Relaxed structures: Pt2AgSe4

In Pt2AgSe4, one Pt atom in 8 was replaced by Pd, Sb or Ir. All runs used one cell of 28 atoms, in which the atoms and the lattice relaxed.

Pt2AgSe4 (I41/amd), relaxed in r2SCAN:
{"group": "I4_1/amd", "origin": 2, "cell": {"a": 7.619, "c": 10.757}, "sites": [["Ag", "4b", 0, 0.25, 0.375], ["Pt", "8c", 0, 0, 0], ["Se", "16h", 0, 0.0303, 0.7648]]}

Pt2AgSe4 (I41/amd), relaxed in HISS:
{"group": "I4_1/amd", "origin": 2, "cell": {"a": 7.583, "c": 10.68}, "sites": [["Ag", "4b", 0, 0.25, 0.375], ["Pt", "8c", 0, 0, 0], ["Se", "16h", 0, 0.0328, 0.7657]]}

Pt2AgSe4 (I41/amd), relaxed in HSE06:
{"group": "I4_1/amd", "origin": 2, "cell": {"a": 7.613, "c": 10.743}, "sites": [["Ag", "4b", 0, 0.25, 0.375], ["Pt", "8c", 0, 0, 0], ["Se", "16h", 0, 0.0328, 0.7659]]}

Pd substituting for Pt in Pt2AgSe4 (I41/amd), 1 in 8, relaxed in r2SCAN:
{"group": "P2/m", "cell": {"a": 7.596, "b": 7.628, "c": 10.774, "beta": 90.24}, "sites": [["Ag", "2m", 0.2447, 0, 0.6231], ["Ag", "2n", 0.2549, 0.5, 0.8796], ["Pd", "1a", 0, 0, 0], ["Pt", "1d", 0.5, 0, 0], ["Pt", "1f", 0, 0.5, 0.5], ["Pt", "1h", 0.5, 0.5, 0.5], ["Pt", "4o", 0.2514, 0.2504, 0.2509], ["Se", "2m", 0.0331, 0, 0.2382], ["Se", "2m", 0.4718, 0, 0.2355], ["Se", "2n", 0.0292, 0.5, 0.2645], ["Se", "2n", 0.4703, 0.5, 0.2649], ["Se", "4o", 0.2499, 0.2807, 0.4848], ["Se", "4o", 0.2528, 0.2208, 0.0168]]}

Pd substituting for Pt in Pt2AgSe4 (I41/amd), 1 in 8, relaxed in PBEsol:
{"group": "P2/m", "cell": {"a": 7.54, "b": 7.572, "c": 10.67, "beta": 90.27}, "sites": [["Ag", "2m", 0.2456, 0, 0.6236], ["Ag", "2n", 0.2546, 0.5, 0.879], ["Pd", "1a", 0, 0, 0], ["Pt", "1d", 0.5, 0, 0], ["Pt", "1f", 0, 0.5, 0.5], ["Pt", "1h", 0.5, 0.5, 0.5], ["Pt", "4o", 0.2507, 0.2503, 0.2505], ["Se", "2m", 0.0317, 0, 0.2368], ["Se", "2m", 0.471, 0, 0.2357], ["Se", "2n", 0.029, 0.5, 0.2641], ["Se", "2n", 0.4699, 0.5, 0.2645], ["Se", "4o", 0.2497, 0.2804, 0.4851], ["Se", "4o", 0.2518, 0.2204, 0.0157]]}

Pd substituting for Pt in Pt2AgSe4 (I41/amd), 1 in 8, relaxed in HISS (doubtful: this method may have relaxed the cell to another structure than the given one):
{"group": "P2/m", "cell": {"a": 7.441, "b": 7.575, "c": 10.947, "beta": 91.03}, "sites": [["Ag", "2m", 0.2336, 0, 0.6115], ["Ag", "2n", 0.2615, 0.5, 0.8904], ["Pd", "1d", 0.5, 0, 0], ["Pt", "1a", 0, 0, 0], ["Pt", "1f", 0, 0.5, 0.5], ["Pt", "1h", 0.5, 0.5, 0.5], ["Pt", "4o", 0.2445, 0.2504, 0.2548], ["Se", "2m", 0.0269, 0, 0.2334], ["Se", "2m", 0.4591, 0, 0.2691], ["Se", "2n", 0.0195, 0.5, 0.2672], ["Se", "2n", 0.4668, 0.5, 0.2687], ["Se", "4o", 0.2462, 0.2833, 0.4804], ["Se", "4o", 0.2536, 0.2161, 0.0277]]}

Pd substituting for Pt in Pt2AgSe4 (I41/amd), 1 in 8, relaxed in HSE06 (doubtful: this method may have relaxed the cell to another structure than the given one):
{"group": "P2/m", "cell": {"a": 7.456, "b": 7.603, "c": 11.003, "beta": 90.66}, "sites": [["Ag", "2m", 0.2416, 0, 0.6123], ["Ag", "2n", 0.2585, 0.5, 0.8897], ["Pd", "1d", 0.5, 0, 0], ["Pt", "1a", 0, 0, 0], ["Pt", "1f", 0, 0.5, 0.5], ["Pt", "1h", 0.5, 0.5, 0.5], ["Pt", "4o", 0.2446, 0.2504, 0.2541], ["Se", "2m", 0.0255, 0, 0.2328], ["Se", "2m", 0.461, 0, 0.2621], ["Se", "2n", 0.0205, 0.5, 0.267], ["Se", "2n", 0.4676, 0.5, 0.2685], ["Se", "4o", 0.247, 0.2827, 0.4799], ["Se", "4o", 0.2535, 0.2166, 0.0268]]}

Sb substituting for Pt in Pt2AgSe4 (I41/amd), 1 in 8, relaxed in r2SCAN:
{"group": "P2/m", "cell": {"a": 7.729, "b": 7.698, "c": 10.795, "beta": 90.19}, "sites": [["Ag", "2m", 0.2573, 0, 0.8788], ["Ag", "2n", 0.2464, 0.5, 0.636], ["Pt", "1b", 0, 0.5, 0], ["Pt", "1e", 0.5, 0.5, 0], ["Pt", "1g", 0.5, 0, 0.5], ["Pt", "4o", 0.2558, 0.2519, 0.2447], ["Sb", "1c", 0, 0, 0.5], ["Se", "2m", 0.0423, 0, 0.2389], ["Se", "2m", 0.4715, 0, 0.2624], ["Se", "2n", 0.0356, 0.5, 0.2331], ["Se", "2n", 0.4697, 0.5, 0.2314], ["Se", "4o", 0.2513, 0.2843, 0.0117], ["Se", "4o", 0.2755, 0.238, 0.4799]]}

Sb substituting for Pt in Pt2AgSe4 (I41/amd), 1 in 8, relaxed in PBEsol:
{"group": "P2/m", "cell": {"a": 7.63, "b": 7.642, "c": 10.728, "beta": 90.24}, "sites": [["Ag", "2m", 0.2569, 0, 0.6199], ["Ag", "2n", 0.2506, 0.5, 0.8647], ["Pt", "1d", 0.5, 0, 0], ["Pt", "1f", 0, 0.5, 0.5], ["Pt", "1h", 0.5, 0.5, 0.5], ["Pt", "4o", 0.2536, 0.2516, 0.2542], ["Sb", "1a", 0, 0, 0], ["Se", "2m", 0.0389, 0, 0.2594], ["Se", "2m", 0.471, 0, 0.2374], ["Se", "2n", 0.0328, 0.5, 0.2665], ["Se", "2n", 0.4685, 0.5, 0.2683], ["Se", "4o", 0.2505, 0.2833, 0.4874], ["Se", "4o", 0.2743, 0.2386, 0.0192]]}

Sb substituting for Pt in Pt2AgSe4 (I41/amd), 1 in 8, relaxed in HISS:
{"group": "P2/m", "cell": {"a": 7.686, "b": 7.649, "c": 10.796, "beta": 90.61}, "sites": [["Ag", "2m", 0.258, 0, 0.8786], ["Ag", "2n", 0.2438, 0.5, 0.6328], ["Pt", "1b", 0, 0.5, 0], ["Pt", "1e", 0.5, 0.5, 0], ["Pt", "1g", 0.5, 0, 0.5], ["Pt", "4o", 0.2582, 0.2532, 0.2427], ["Sb", "1c", 0, 0, 0.5], ["Se", "2m", 0.048, 0, 0.2385], ["Se", "2m", 0.4703, 0, 0.2629], ["Se", "2n", 0.0381, 0.5, 0.2304], ["Se", "2n", 0.4705, 0.5, 0.2294], ["Se", "4o", 0.2528, 0.2864, 0.0127], ["Se", "4o", 0.278, 0.2372, 0.4752]]}

Sb substituting for Pt in Pt2AgSe4 (I41/amd), 1 in 8, relaxed in HSE06:
{"group": "P2/m", "cell": {"a": 7.716, "b": 7.692, "c": 10.82, "beta": 90.26}, "sites": [["Ag", "2m", 0.2574, 0, 0.8789], ["Ag", "2n", 0.2465, 0.5, 0.6337], ["Pt", "1b", 0, 0.5, 0], ["Pt", "1e", 0.5, 0.5, 0], ["Pt", "1g", 0.5, 0, 0.5], ["Pt", "4o", 0.257, 0.2526, 0.2434], ["Sb", "1c", 0, 0, 0.5], ["Se", "2m", 0.0469, 0, 0.2385], ["Se", "2m", 0.4695, 0, 0.2634], ["Se", "2n", 0.0374, 0.5, 0.2312], ["Se", "2n", 0.4682, 0.5, 0.2299], ["Se", "4o", 0.2518, 0.2867, 0.0128], ["Se", "4o", 0.278, 0.2371, 0.4764]]}

Ir substituting for Pt in Pt2AgSe4 (I41/amd), 1 in 8, relaxed in r2SCAN:
{"group": "P2/m", "cell": {"a": 7.606, "b": 7.601, "c": 10.74, "beta": 90.03}, "sites": [["Ag", "2m", 0.2502, 0, 0.6269], ["Ag", "2n", 0.2489, 0.5, 0.8751], ["Ir", "1a", 0, 0, 0], ["Pt", "1d", 0.5, 0, 0], ["Pt", "1f", 0, 0.5, 0.5], ["Pt", "1h", 0.5, 0.5, 0.5], ["Pt", "4o", 0.2493, 0.2492, 0.2492], ["Se", "2m", 0.0289, 0, 0.2314], ["Se", "2m", 0.4685, 0, 0.234], ["Se", "2n", 0.0305, 0.5, 0.2645], ["Se", "2n", 0.4704, 0.5, 0.2658], ["Se", "4o", 0.2464, 0.2172, 0.0139], ["Se", "4o", 0.25, 0.2797, 0.4853]]}

Ir substituting for Pt in Pt2AgSe4 (I41/amd), 1 in 8, relaxed in PBEsol:
{"group": "P2/m", "cell": {"a": 7.549, "b": 7.542, "c": 10.654, "beta": 90.03}, "sites": [["Ag", "2m", 0.2505, 0, 0.873], ["Ag", "2n", 0.2489, 0.5, 0.6248], ["Ir", "1c", 0, 0, 0.5], ["Pt", "1b", 0, 0.5, 0], ["Pt", "1e", 0.5, 0.5, 0], ["Pt", "1g", 0.5, 0, 0.5], ["Pt", "4o", 0.2493, 0.2494, 0.2507], ["Se", "2m", 0.0287, 0, 0.2684], ["Se", "2m", 0.4687, 0, 0.2658], ["Se", "2n", 0.0301, 0.5, 0.2357], ["Se", "2n", 0.4705, 0.5, 0.2347], ["Se", "4o", 0.2462, 0.2173, 0.4863], ["Se", "4o", 0.2501, 0.2795, 0.0146]]}

Ir substituting for Pt in Pt2AgSe4 (I41/amd), 1 in 8, relaxed in HISS:
{"group": "P2/m", "cell": {"a": 7.57, "b": 7.565, "c": 10.662, "beta": 90.1}, "sites": [["Ag", "2m", 0.2491, 0, 0.6266], ["Ag", "2n", 0.2494, 0.5, 0.8749], ["Ir", "1a", 0, 0, 0], ["Pt", "1d", 0.5, 0, 0], ["Pt", "1f", 0, 0.5, 0.5], ["Pt", "1h", 0.5, 0.5, 0.5], ["Pt", "4o", 0.2497, 0.2489, 0.2495], ["Se", "2m", 0.032, 0, 0.2315], ["Se", "2m", 0.4671, 0, 0.2335], ["Se", "2n", 0.0327, 0.5, 0.2656], ["Se", "2n", 0.4679, 0.5, 0.2671], ["Se", "4o", 0.2475, 0.2154, 0.0151], ["Se", "4o", 0.25, 0.282, 0.4845]]}

Ir substituting for Pt in Pt2AgSe4 (I41/amd), 1 in 8, relaxed in HSE06:
{"group": "P2/m", "cell": {"a": 7.599, "b": 7.595, "c": 10.722, "beta": 90.07}, "sites": [["Ag", "2m", 0.2497, 0, 0.6266], ["Ag", "2n", 0.2492, 0.5, 0.8749], ["Ir", "1a", 0, 0, 0], ["Pt", "1d", 0.5, 0, 0], ["Pt", "1f", 0, 0.5, 0.5], ["Pt", "1h", 0.5, 0.5, 0.5], ["Pt", "4o", 0.2494, 0.2489, 0.2492], ["Se", "2m", 0.0315, 0, 0.2308], ["Se", "2m", 0.4666, 0, 0.2331], ["Se", "2n", 0.0327, 0.5, 0.2656], ["Se", "2n", 0.4679, 0.5, 0.267], ["Se", "4o", 0.2469, 0.2151, 0.015], ["Se", "4o", 0.2501, 0.2821, 0.4842]]}
